Relaxed structures: HfZr3O8

The amount of N in HfZr3O8 was varied, by putting it in place of one O atom (site 2 of 6) in cells of 24 and 12 atoms. In each cell the atoms and the lattice relaxed.

N substituting for O (site 2 of 6) in HfZr3O8 (Amm2), 6.25% N, spin-polarized, relaxed in PBEsol (VASP):
24
Lattice="0 -7.1688 -0.0124 -7.2411 0 0 3.6206 -3.5934 -5.1371" pbc="T T T"
Hf 1.81 -7.176 -5.14
Zr 1.81 -3.584 -5.106
O -1.81 -8.945 -4.228
O 1.81 -8.954 -4.081
O -1.81 -5.39 -4.086
O 1.81 -5.395 -4.081
O -3.608 -7.168 -3.623
O -0.013 -7.168 -3.623
O -3.599 -3.581 -3.613
O -0.022 -3.581 -3.613
Zr -3.627 -8.955 -2.586
Zr 0.006 -8.955 -2.586
Zr -3.586 -5.371 -2.548
Zr -0.035 -5.371 -2.548
N -5.431 -5.401 -1.577
O -1.81 -1.853 -1.573
O -1.81 -5.353 -1.472
O -5.431 -1.806 -1.517
O -3.581 -7.231 -1.044
O -0.039 -7.231 -1.044
O -3.611 -3.568 -1.016
O -0.009 -3.568 -1.016
Zr -5.431 -7.186 -0.051
Hf -5.431 -3.524 -0.033

N substituting for O (site 2 of 6) in HfZr3O8 (Amm2), 12.5% N, spin-polarized, relaxed in PBEsol (VASP):
12
Lattice="-3.4152 0 0.0001 -0.0001 -3.8259 5.123 -0.0001 3.8907 5.1678" pbc="T T T"
O -0.013 -0.188 1.593
Zr -0.014 1.722 2.53
O -1.721 2.413 3.498
N -1.721 -1.505 3.579
O -0.013 0.528 4.254
Hf -1.721 -0.168 5.245
Zr -1.721 3.671 5.257
O -1.721 -2.082 6.132
O -1.721 1.79 6.159
O -0.014 -0.17 6.681
Zr -0.013 1.706 7.648
O -0.014 0.458 9.36
